Relaxed structures: BaFBr

In BaFBr, every Br atom was replaced by Cl or I. Each began in the structure of BaFBr, and the atoms and the lattice relaxed within its symmetry.

BaFBr (P4/nmm), relaxed in PBEsol+D3(BJ) (GPAW):
{"group": "P4/nmm", "origin": 2, "cell": {"a": 4.423, "c": 7.303}, "sites": [["Ba", "2c", 0.25, 0.25, 0.8054], ["Br", "2c", 0.25, 0.25, 0.3528], ["F", "2a", 0.25, 0.75, 0]]}

BaFBr (P4/nmm), relaxed in optB88-vdW (SIESTA):
{"group": "P4/nmm", "origin": 2, "cell": {"a": 4.539, "c": 7.486}, "sites": [["Ba", "2c", 0.25, 0.25, 0.808], ["Br", "2c", 0.25, 0.25, 0.3509], ["F", "2a", 0.25, 0.75, 0]]}

BaFCl (P4/nmm), relaxed in PBEsol+D3(BJ) (GPAW):
{"group": "P4/nmm", "origin": 2, "cell": {"a": 4.309, "c": 7.115}, "sites": [["Ba", "2c", 0.25, 0.25, 0.7923], ["Cl", "2c", 0.25, 0.25, 0.3525], ["F", "2a", 0.25, 0.75, 0]]}

BaFCl (P4/nmm), relaxed in optB88-vdW (SIESTA):
{"group": "P4/nmm", "origin": 2, "cell": {"a": 4.417, "c": 7.27}, "sites": [["Ba", "2c", 0.25, 0.25, 0.7948], ["Cl", "2c", 0.25, 0.25, 0.352], ["F", "2a", 0.25, 0.75, 0]]}

BaFI (P4/nmm), relaxed in PBEsol+D3(BJ) (GPAW):
{"group": "P4/nmm", "origin": 2, "cell": {"a": 4.57, "c": 7.695}, "sites": [["Ba", "2c", 0.25, 0.25, 0.8256], ["F", "2a", 0.25, 0.75, 0], ["I", "2c", 0.25, 0.25, 0.3535]]}

BaFI (P4/nmm), relaxed in optB88-vdW (SIESTA):
{"group": "P4/nmm", "origin": 2, "cell": {"a": 4.685, "c": 7.987}, "sites": [["Ba", "2c", 0.25, 0.25, 0.8291], ["F", "2a", 0.25, 0.75, 0], ["I", "2c", 0.25, 0.25, 0.3492]]}

BaFCl (P4/nmm), held on the lattice of BaFBr, relaxed in PBEsol (VASP):
{"group": "P4/nmm", "origin": 2, "cell": {"a": 4.455, "c": 7.381}, "sites": [["Ba", "2c", 0.25, 0.25, 0.7997], ["Cl", "2c", 0.25, 0.25, 0.3499], ["F", "2a", 0.25, 0.75, 0]]}

BaFCl (P4/nmm), held on the lattice of BaFBr, relaxed in PBEsol+D3(BJ) (GPAW):
{"group": "P4/nmm", "origin": 2, "cell": {"a": 4.423, "c": 7.303}, "sites": [["Ba", "2c", 0.25, 0.25, 0.7968], ["Cl", "2c", 0.25, 0.25, 0.3517], ["F", "2a", 0.25, 0.75, 0]]}

BaFCl (P4/nmm), held on the lattice of BaFBr, relaxed in optB88-vdW (SIESTA):
{"group": "P4/nmm", "origin": 2, "cell": {"a": 4.538, "c": 7.488}, "sites": [["Ba", "2c", 0.25, 0.25, 0.7997], ["Cl", "2c", 0.25, 0.25, 0.35], ["F", "2a", 0.25, 0.75, 0]]}
